Relaxed structures: Ir5Co3

One point defect at a time was put into Ir5Co3: Co vacancy (next to 2 Co and 10 Ir); Co-on-Ir antisite (site 1 of 3). The perfect cell has 32 atoms. Its lattice was held, and the atoms relaxed.

A neutral Co vacancy (next to 2 Co and 10 Ir) in Ir5Co3 (Cmmm), 32-atom cell, spin-polarized, relaxed in r2SCAN:
{"group": "Fmm2", "cell": {"a": 7.489, "b": 14.833, "c": 15.166}, "sites": [["Co", "4a", 0, 0, 0.3755], ["Co", "4a", 0, 0, 0.6257], ["Co", "4a", 0, 0, 0.8767], ["Co", "8b", 0.25, 0.25, 0.0002], ["Co", "8c", 0, 0.2479, 0.6238], ["Co", "8c", 0, 0.2499, 0.3761], ["Co", "8d", 0.248, 0, 0.248], ["Ir", "8b", 0.25, 0.25, 0.2499], ["Ir", "8c", 0, 0.1215, 0.75], ["Ir", "8c", 0, 0.1217, 0.2496], ["Ir", "8c", 0, 0.1274, 0.0014], ["Ir", "8c", 0, 0.1275, 0.5], ["Ir", "8d", 0.2482, 0, 0.0004], ["Ir", "16e", 0.2481, 0.1241, 0.125], ["Ir", "16e", 0.2492, 0.1248, 0.8751]]}

A neutral Co vacancy (next to 2 Co and 10 Ir) in Ir5Co3 (Cmmm), 32-atom cell, spin-polarized, relaxed in PBEsol (doubtful):
{"group": "Fmm2", "cell": {"a": 7.44, "b": 14.592, "c": 14.95}, "sites": [["Co", "4a", 0, 0, 0.3744], ["Co", "4a", 0, 0, 0.6223], ["Co", "4a", 0, 0, 0.8777], ["Co", "8b", 0.25, 0.25, 0.4993], ["Co", "8c", 0, 0.2497, 0.1266], ["Co", "8c", 0, 0.2499, 0.374], ["Co", "8d", 0.2482, 0, 0.2504], ["Ir", "8b", 0.25, 0.25, 0.2504], ["Ir", "8c", 0, 0.1199, 0.2487], ["Ir", "8c", 0, 0.1204, 0.75], ["Ir", "8c", 0, 0.1293, 0.5], ["Ir", "8c", 0, 0.1294, 0.0002], ["Ir", "8d", 0.2486, 0, 0.0015], ["Ir", "16e", 0.2475, 0.1249, 0.125], ["Ir", "16e", 0.2498, 0.1248, 0.875]]}

A neutral Co vacancy (next to 2 Co and 10 Ir) in Ir5Co3 (Cmmm), 32-atom cell, spin-polarized, relaxed in r2SCAN+rVV10:
{"group": "Fmm2", "cell": {"a": 7.467, "b": 14.784, "c": 15.106}, "sites": [["Co", "4a", 0, 0, 0.3752], ["Co", "4a", 0, 0, 0.6259], ["Co", "4a", 0, 0, 0.8762], ["Co", "8b", 0.25, 0.25, 0.0004], ["Co", "8c", 0, 0.2479, 0.6235], ["Co", "8c", 0, 0.2499, 0.3762], ["Co", "8d", 0.248, 0, 0.2485], ["Ir", "8b", 0.25, 0.25, 0.2497], ["Ir", "8c", 0, 0.1214, 0.2493], ["Ir", "8c", 0, 0.1216, 0.75], ["Ir", "8c", 0, 0.1275, 0.0013], ["Ir", "8c", 0, 0.1276, 0.5], ["Ir", "8d", 0.2482, 0, 0.0004], ["Ir", "16e", 0.2478, 0.1238, 0.1251], ["Ir", "16e", 0.2493, 0.1248, 0.875]]}

A neutral Co-on-Ir antisite (site 1 of 3) in Ir5Co3 (Cmmm), 32-atom cell, spin-polarized, relaxed in r2SCAN:
{"group": "Fmmm", "cell": {"a": 7.489, "b": 14.833, "c": 15.166}, "sites": [["Co", "4a", 0, 0, 0], ["Co", "8h", 0, 0.2496, 0.5], ["Co", "8i", 0, 0, 0.2492], ["Co", "16j", 0.25, 0.25, 0.1224], ["Co", "16n", 0.2481, 0, 0.1251], ["Ir", "4b", 0, 0, 0.5], ["Ir", "8c", 0, 0.25, 0.25], ["Ir", "16k", 0.25, 0.1222, 0.25], ["Ir", "16m", 0, 0.1242, 0.1242], ["Ir", "16m", 0, 0.1247, 0.3747], ["Ir", "16o", 0.2472, 0.1263, 0]]}

A neutral Co-on-Ir antisite (site 1 of 3) in Ir5Co3 (Cmmm), 32-atom cell, spin-polarized, relaxed in PBEsol:
{"group": "Fmmm", "cell": {"a": 7.44, "b": 14.592, "c": 14.95}, "sites": [["Co", "4a", 0, 0, 0], ["Co", "8h", 0, 0.2492, 0.5], ["Co", "8i", 0, 0, 0.2492], ["Co", "16j", 0.25, 0.25, 0.1256], ["Co", "16n", 0.25, 0, 0.3763], ["Ir", "4b", 0, 0, 0.5], ["Ir", "8c", 0, 0.25, 0.25], ["Ir", "16k", 0.25, 0.1208, 0.25], ["Ir", "16m", 0, 0.1235, 0.1238], ["Ir", "16m", 0, 0.125, 0.375], ["Ir", "16o", 0.2465, 0.1272, 0]]}

A neutral Co-on-Ir antisite (site 1 of 3) in Ir5Co3 (Cmmm), 32-atom cell, spin-polarized, relaxed in r2SCAN+rVV10:
{"group": "Fmmm", "cell": {"a": 7.467, "b": 14.784, "c": 15.106}, "sites": [["Co", "4a", 0, 0, 0], ["Co", "8h", 0, 0.2496, 0.5], ["Co", "8i", 0, 0, 0.2494], ["Co", "16j", 0.25, 0.25, 0.1226], ["Co", "16n", 0.2483, 0, 0.1251], ["Ir", "4b", 0, 0, 0.5], ["Ir", "8c", 0, 0.25, 0.25], ["Ir", "16k", 0.25, 0.1221, 0.25], ["Ir", "16m", 0, 0.1241, 0.1242], ["Ir", "16m", 0, 0.1247, 0.3748], ["Ir", "16o", 0.2472, 0.1264, 0]]}
